Orthorhombic Hf5C4As from first principles

Hf5C4As was derived from Hf5C4N (Immm) by replacing N by As.

We optimised the atoms and lattice with plane-wave r2SCAN in our DFT code, keeping the symmetry. For comparison we relaxed it with PBEsol (our DFT code), the machine-learned potential MACE-MPA-0 and GAM (VASP).

Computing times, on virtual CPUs of a shared AMD EPYC server
Method | k-points | One run
r2SCAN (our DFT code) | 10×10×10 | 1.9 min on 2 CPUs
PBEsol (our DFT code) | 10×10×10 | 2.4 min on 1 CPU
GAM (VASP) | 10×10×10 | not given
r2SCAN+D3(BJ)-ATM (our DFT code) | 10×10×10 | 66 s on 2 CPUs
HSE06 (our DFT code) | 10×10×10 | 86 s on 16 CPUs
HISS (our DFT code) | 10×10×10 | 81 s on 16 CPUs
MACE-MPA-0 | n/a | under 1 s on 1 CPU
One run is the wall time to compute the 10-atom cell from scratch, at fixed geometry with those k-points, plus any analysis of its bands, orbitals and charges, which differs between methods.

The formation energy's elemental references include diamond-cubic C. GAM is a nonseparable gradient functional of the Minnesota family, made for molecules, including those with transition metals. The density of states is a broadened average over interpolated bands, and can be 20% or more from the value at the Fermi level itself.

{"space_group": "Immm (No. 71)", "abc_angstrom": [3.347, 4.877, 17.063], "angles": [90, 90, 90], "sites": [["C", "4j", 0.5, 0, 0.1027], ["C", "4j", 0, 0.5, 0.2036], ["As", "2d", 0, 0.5, 0], ["Hf", "2a", 0, 0, 0], ["Hf", "4i", 0, 0, 0.1983], ["Hf", "4i", 0, 0, 0.3825]]}

Property | r2SCAN | PBEsol | MACE-MPA-0 | GAM
Formation energy (eV/atom) | −0.981 | −0.852 | −0.863 | −0.180
Volume per atom (Å³) | 13.93 | 13.62 | 13.91 | 13.79
Bulk modulus (GPa) | 208 | 211 | 203 | n/a
Density of states at E_F (states/eV per atom) | 0.15 | 0.18 | n/a | 0.20
Shear modulus (GPa) | 157 | 154 | 135 | n/a
Debye temperature from elasticity (K) | 491 | 486 | 457 | n/a
Highest phonon at Γ (cm⁻¹) | n/a | 629 | 596 | n/a

It has no band gap in r2SCAN, and the states at the Fermi level are mainly Hf d and C p. It has none in HSE06 or HISS either.

At 0 K, PBEsol finds no imaginary vibration at the zone centre.